Relaxed structures: AuInI4

In AuInI4 at 3 GPa, every In atom was replaced by Al, Sc or Ga. Each began in the structure of AuInI4, and the atoms and the lattice relaxed at 3 GPa within its symmetry.

AuAlI4 (C2/m), at 3 GPa, relaxed in PBE+D3(BJ) (GPAW):
{"group": "C2/m", "cell": {"a": 13.103, "b": 3.937, "c": 7.146, "beta": 105.91}, "sites": [["Al", "2a", 0, 0, 0], ["Au", "2d", 0, 0.5, 0.5], ["I", "4i", 0.1208, 0.5, 0.8736], ["I", "4i", 0.1449, 0, 0.3355]]}

AuScI4 (C2/m), at 3 GPa, relaxed in PBE+D3(BJ) (GPAW):
{"group": "C2/m", "cell": {"a": 13.018, "b": 4.041, "c": 7.084, "beta": 98.91}, "sites": [["Au", "2d", 0, 0.5, 0.5], ["I", "4i", 0.1302, 0, 0.3655], ["I", "4i", 0.1354, 0.5, 0.895], ["Sc", "2a", 0, 0, 0]]}

AuGaI4 (C2/m), at 3 GPa, relaxed in PBE+D3(BJ) (GPAW):
{"group": "C2/m", "cell": {"a": 13.212, "b": 3.978, "c": 7.157, "beta": 107.38}, "sites": [["Au", "2d", 0, 0.5, 0.5], ["Ga", "2a", 0, 0, 0], ["I", "4i", 0.1224, 0.5, 0.8701], ["I", "4i", 0.149, 0, 0.3411]]}
